Relaxed structures: Zr4O

In Zr4O, one O atom in 7 was replaced by C or S. All runs used one cell of 35 atoms, in which the atoms and the lattice relaxed.

Zr4O (Pm-3m), relaxed in r2SCAN (VASP):
{"group": "Pm-3m", "cell": {"a": 4.55}, "sites": [["O", "1b", 0.5, 0.5, 0.5], ["Zr", "1a", 0, 0, 0], ["Zr", "3c", 0, 0.5, 0.5]]}

Zr4O (Pm-3m), relaxed in PBEsol (VASP):
{"group": "Pm-3m", "cell": {"a": 4.497}, "sites": [["O", "1b", 0.5, 0.5, 0.5], ["Zr", "1a", 0, 0, 0], ["Zr", "3c", 0, 0.5, 0.5]]}

C substituting for O in Zr4O (Pm-3m), 1 in 7, relaxed in r2SCAN (VASP):
{"group": "R-3", "cell": {"a": 17.063, "c": 7.898}, "sites": [["C", "3b", 0, 0, 0.5], ["O", "18f", 0.0482, 0.2387, 0.1659], ["Zr", "3a", 0, 0, 0], ["Zr", "9e", 0, 0.5, 0], ["Zr", "18f", 0.024, 0.1191, 0.3338], ["Zr", "18f", 0.0242, 0.6192, 0.3336], ["Zr", "18f", 0.0481, 0.2403, 0.6683], ["Zr", "18f", 0.0711, 0.857, 0.9997]]}

C substituting for O in Zr4O (Pm-3m), 1 in 7, relaxed in PBEsol (VASP):
{"group": "R-3", "cell": {"a": 16.869, "c": 7.803}, "sites": [["C", "3b", 0, 0, 0.5], ["O", "18f", 0.0483, 0.2389, 0.1653], ["Zr", "3a", 0, 0, 0], ["Zr", "9e", 0, 0.5, 0], ["Zr", "18f", 0.0239, 0.1192, 0.3336], ["Zr", "18f", 0.0244, 0.6193, 0.3339], ["Zr", "18f", 0.048, 0.24, 0.668], ["Zr", "18f", 0.0711, 0.857, 0.9999]]}

S substituting for O in Zr4O (Pm-3m), 1 in 7, relaxed in r2SCAN (VASP):
{"group": "R-3", "cell": {"a": 17.195, "c": 7.959}, "sites": [["O", "18f", 0.0491, 0.242, 0.1602], ["S", "3b", 0, 0, 0.5], ["Zr", "3a", 0, 0, 0], ["Zr", "9e", 0, 0.5, 0], ["Zr", "18f", 0.023, 0.6203, 0.3386], ["Zr", "18f", 0.0253, 0.1276, 0.3199], ["Zr", "18f", 0.0476, 0.2378, 0.6653], ["Zr", "18f", 0.0725, 0.8551, 0.9995]]}

S substituting for O in Zr4O (Pm-3m), 1 in 7, relaxed in PBEsol (VASP):
{"group": "R-3", "cell": {"a": 16.998, "c": 7.867}, "sites": [["O", "18f", 0.0492, 0.2422, 0.1596], ["S", "3b", 0, 0, 0.5], ["Zr", "3a", 0, 0, 0], ["Zr", "9e", 0, 0.5, 0], ["Zr", "18f", 0.0231, 0.6205, 0.3392], ["Zr", "18f", 0.0252, 0.1275, 0.3198], ["Zr", "18f", 0.0475, 0.2377, 0.665], ["Zr", "18f", 0.0725, 0.8549, 0.9996]]}
